Trigonal HgMg3S4 from first principles

HgMg3S4 was modelled from HgZn3S4 (R3m; itself made from ZnS by substitution) by replacing Zn by Mg.

Method
Structure relaxed by PBEsol in the program VASP. Also run on that structure: the hybrid HSE06 (VASP). Relaxed separately: the machine-learned potential PET-OMat-S.

Computing times, on virtual CPUs of a shared Intel Xeon server
Method | k-points | One run
PBEsol (VASP) | 7×7×7 | 2.2 min on 1 CPU
r2SCAN (VASP) | 7×7×7 | 3.2 min on 2 CPUs
HSE06 (VASP) | 4×4×4 | 2.4 min on 12 CPUs
PET-OMat-S | n/a | under 1 s on 1 CPU
One run is the wall time to compute the 8-atom cell from scratch, at fixed geometry with those k-points, plus any analysis of its bands, orbitals and charges, which differs between methods. Semilocal runs correct the energies, forces and stresses of HSE06 (VASP) for a coarse k-mesh, and a single run's time leaves them out.

Spin-orbit coupling is left out of the properties listed below, though the crystal holds Hg. The formation energy's elemental references include the S8 molecule. The HSE06 k-mesh is coarse, which can put its gap about 0.05 eV off.

Structure
Trigonal, R3m (No. 160, hexagonal axes), with a = 4.046 Å, c = 39.366 Å
S 3a (0, 0, 0.0654), 3a (0, 0, 0.8131), 3a (0, 0, 0.5618), 3a (0, 0, 0.3101)
Mg 3a (0, 0, 0.7509), 3a (0, 0, 0.4996), 3a (0, 0, 0.2480)
Hg 3a (0, 0, 0.0011)

Properties
Band gap (eV): PBEsol gives 1.20, HSE06 gives 2.27
Formation energy (eV/atom): PBEsol gives −1.097, PET-OMat-S gives −1.089
Volume per atom (Å³): PBEsol gives 23.26, PET-OMat-S gives 24.03
Bulk modulus (GPa): PBEsol gives 59, PET-OMat-S gives 53
Harmonic-mean electron mass (m_e): PBEsol gives 0.183, HSE06 gives 0.230
Harmonic-mean hole mass (m_e): PBEsol gives 0.42, HSE06 gives 0.50

In PBEsol the gap is direct; the valence edge is mainly S p; the conduction edge is mainly Hg s and S s. GAM in the program VASP disagrees on the formation energy, giving −0.777 eV/atom. The hybrid DD-r2SCANH in the program VASP has no result, as it needs a permittivity, and no sound one was reached.

Stability
At 0 K, PBEsol finds no imaginary vibration at the zone centre.